TaCoMo (P-4m2)

TaCoMo was modelled from TaCr2 (Fd-3m) by replacing Cr by Mo, then making a 2 + 2 superlattice of Mo and Co (001) planes.

How was it computed?
Our DFT code relaxed the cell in PBEsol, with our DFT code's soft PAW datasets, plane waves to 420 eV, Gaussian smearing of 0.1 eV. That geometry also served for the hybrid HSE06 (our DFT code). A copy was also relaxed with the machine-learned potential PET-OMat-S.

Computing times, on virtual CPUs of a shared AMD EPYC server
Method | k-points | One run
PBEsol (our DFT code) | 7×7×5 | 67 s on 1 CPU
r2SCAN (our DFT code) | 7×7×5 | 75 s on 1 CPU
MS-B86bl (VASP) | 7×7×5 | not given
HSE06 (our DFT code) | 7×7×5 | 2.1 min on 8 CPUs
HISS (our DFT code) | 7×7×5 | 2.7 min on 8 CPUs
PET-OMat-S | n/a | under 1 s on 1 CPU
One run is the wall time to compute the 12-atom cell from scratch, at fixed geometry with those k-points, plus any analysis of its bands, orbitals and charges, which differs between methods.

The properties listed below are for a state with no moment on Co. HSE06 tends to make a metal's bands too wide and its moments too large, so a GGA is often nearer to measurement. The density of states is a broadened average over interpolated bands, and can be 20% or more from the value at the Fermi level itself.

Where are the atoms?
data_TaCoMo
_symmetry_space_group_name_H-M 'P-4m2'
_symmetry_Int_Tables_number 115
_cell_length_a 4.963
_cell_length_b 4.963
_cell_length_c 7.057
_cell_angle_alpha 90
_cell_angle_beta 90
_cell_angle_gamma 90
loop_
_atom_site_label
_atom_site_fract_x
_atom_site_fract_y
_atom_site_fract_z
Co1 0 0.2427 0.1217
Mo1 0.2476 0.5 0.3617
Ta1 0.5 0.5 0
Ta2 0 0 0.5
Ta3 0.5 0 0.2244

What does the calculation predict?
Formation energy (eV/atom): PBEsol gives −0.029, PET-OMat-S gives −0.035
Volume per atom (Å³): PBEsol gives 14.49, PET-OMat-S gives 14.96
Bulk modulus (GPa): PET-OMat-S gives 221
Density of states within 0.4 eV of E_F (states/eV per atom): PBEsol gives 1.15, HSE06 gives 0.73
Shear modulus (GPa): PET-OMat-S gives 69
Debye temperature from elasticity (K): PET-OMat-S gives 321

It has no band gap in PBEsol, and the states at the Fermi level are mainly Co d, Ta d and Mo d. It has none in HSE06 or HISS either.

What is known of its stability?
At 0 K, r2SCAN in our DFT code finds no imaginary vibration at the zone centre.